Relaxed structures: MgInSnBi

In MgInSnBi, every Bi atom was replaced by P, As, Sb or Pb. Each began in the structure of MgInSnBi, and the atoms and the lattice relaxed within its symmetry.

MgInSnBi (P4mm), relaxed in PBEsol (VASP):
{"group": "P4mm", "cell": {"a": 3.328, "c": 9.449}, "sites": [["Bi", "1b", 0.5, 0.5, 0.7642], ["In", "1a", 0, 0, 0.4806], ["Mg", "1a", 0, 0, 0.9964], ["Sn", "1b", 0.5, 0.5, 0.2191]]}

MgInSnBi (P4mm), relaxed in r2SCAN (GPAW):
{"group": "P4mm", "cell": {"a": 3.33, "c": 9.793}, "sites": [["Bi", "1b", 0.5, 0.5, 0.776], ["In", "1a", 0, 0, 0.4733], ["Mg", "1a", 0, 0, 0.9976], ["Sn", "1b", 0.5, 0.5, 0.2134]]}

MgInSnBi (P4mm), relaxed in TM (VASP):
{"group": "P4mm", "cell": {"a": 3.308, "c": 9.396}, "sites": [["Bi", "1b", 0.5, 0.5, 0.7632], ["In", "1a", 0, 0, 0.4798], ["Mg", "1a", 0, 0, 0.9974], ["Sn", "1b", 0.5, 0.5, 0.2199]]}

MgInSnBi (P4mm), relaxed in BLYP (SIESTA):
{"group": "P4mm", "cell": {"a": 3.471, "c": 10.283}, "sites": [["Bi", "1b", 0.5, 0.5, 0.7862], ["In", "1a", 0, 0, 0.476], ["Mg", "1a", 0, 0, 0.9959], ["Sn", "1b", 0.5, 0.5, 0.2021]]}

MgInSnP (P4mm), relaxed in r2SCAN (GPAW):
{"group": "P4mm", "cell": {"a": 3.677, "c": 7.644}, "sites": [["In", "1a", 0, 0, 0.467], ["Mg", "1a", 0, 0, 0.8639], ["P", "1b", 0.5, 0.5, 0.9034], ["Sn", "1b", 0.5, 0.5, 0.2261]]}

MgInSnP (P4mm), relaxed in BLYP (SIESTA):
{"group": "P4mm", "cell": {"a": 3.792, "c": 8.038}, "sites": [["In", "1a", 0, 0, 0.4693], ["Mg", "1a", 0, 0, 0.8684], ["P", "1b", 0.5, 0.5, 0.9009], ["Sn", "1b", 0.5, 0.5, 0.2217]]}

MgInSnAs (P4mm), relaxed in TM (VASP):
{"group": "P4mm", "cell": {"a": 3.725, "c": 6.537}, "sites": [["As", "1b", 0.5, 0.5, 0.7967], ["In", "1a", 0, 0, 0.4964], ["Mg", "1a", 0, 0, 0.9458], ["Sn", "1b", 0.5, 0.5, 0.2215]]}

MgInSnSb (P4mm), relaxed in r2SCAN (GPAW):
{"group": "P4mm", "cell": {"a": 3.258, "c": 9.772}, "sites": [["In", "1a", 0, 0, 0.4808], ["Mg", "1a", 0, 0, 0.9891], ["Sb", "1b", 0.5, 0.5, 0.778], ["Sn", "1b", 0.5, 0.5, 0.2124]]}

MgInSnSb (P4mm), relaxed in TM (VASP):
{"group": "P4mm", "cell": {"a": 3.237, "c": 9.326}, "sites": [["In", "1a", 0, 0, 0.4876], ["Mg", "1a", 0, 0, 0.9878], ["Sb", "1b", 0.5, 0.5, 0.7648], ["Sn", "1b", 0.5, 0.5, 0.2201]]}

MgInSnSb (P4mm), relaxed in BLYP (SIESTA):
{"group": "P4mm", "cell": {"a": 3.416, "c": 10.21}, "sites": [["In", "1a", 0, 0, 0.482], ["Mg", "1a", 0, 0, 0.9881], ["Sb", "1b", 0.5, 0.5, 0.7889], ["Sn", "1b", 0.5, 0.5, 0.2013]]}

MgInSnPb (P4mm), relaxed in r2SCAN (GPAW):
{"group": "P4mm", "cell": {"a": 3.361, "c": 9.363}, "sites": [["In", "1a", 0, 0, 0.4818], ["Mg", "1a", 0, 0, 0.9978], ["Pb", "1b", 0.5, 0.5, 0.7619], ["Sn", "1b", 0.5, 0.5, 0.2188]]}

MgInSnPb (P4mm), relaxed in TM (VASP):
{"group": "P4mm", "cell": {"a": 3.324, "c": 9.224}, "sites": [["In", "1a", 0, 0, 0.4816], ["Mg", "1a", 0, 0, 0.9987], ["Pb", "1b", 0.5, 0.5, 0.7561], ["Sn", "1b", 0.5, 0.5, 0.2238]]}

MgInSnPb (P4mm), relaxed in BLYP (SIESTA):
{"group": "P4mm", "cell": {"a": 3.549, "c": 9.614}, "sites": [["In", "1a", 0, 0, 0.4817], ["Mg", "1a", 0, 0, 0.9986], ["Pb", "1b", 0.5, 0.5, 0.7724], ["Sn", "1b", 0.5, 0.5, 0.2076]]}

MgInSnSb (P4mm), held on the lattice of MgInSnBi, relaxed in PBEsol (VASP):
{"group": "P4mm", "cell": {"a": 3.328, "c": 9.449}, "sites": [["In", "1a", 0, 0, 0.489], ["Mg", "1a", 0, 0, 0.9865], ["Sb", "1b", 0.5, 0.5, 0.7674], ["Sn", "1b", 0.5, 0.5, 0.2173]]}

MgInSnSb (P4mm), held on the lattice of MgInSnBi, relaxed in r2SCAN (GPAW):
{"group": "P4mm", "cell": {"a": 3.33, "c": 9.791}, "sites": [["In", "1a", 0, 0, 0.479], ["Mg", "1a", 0, 0, 0.9886], ["Sb", "1b", 0.5, 0.5, 0.7819], ["Sn", "1b", 0.5, 0.5, 0.2108]]}

MgInSnSb (P4mm), held on the lattice of MgInSnBi, relaxed in TM (VASP):
{"group": "P4mm", "cell": {"a": 3.307, "c": 9.385}, "sites": [["In", "1a", 0, 0, 0.4888], ["Mg", "1a", 0, 0, 0.9868], ["Sb", "1b", 0.5, 0.5, 0.7667], ["Sn", "1b", 0.5, 0.5, 0.218]]}

MgInSnSb (P4mm), held on the lattice of MgInSnBi, relaxed in BLYP (SIESTA):
{"group": "P4mm", "cell": {"a": 3.471, "c": 10.282}, "sites": [["In", "1a", 0, 0, 0.4805], ["Mg", "1a", 0, 0, 0.9874], ["Sb", "1b", 0.5, 0.5, 0.7927], ["Sn", "1b", 0.5, 0.5, 0.1997]]}
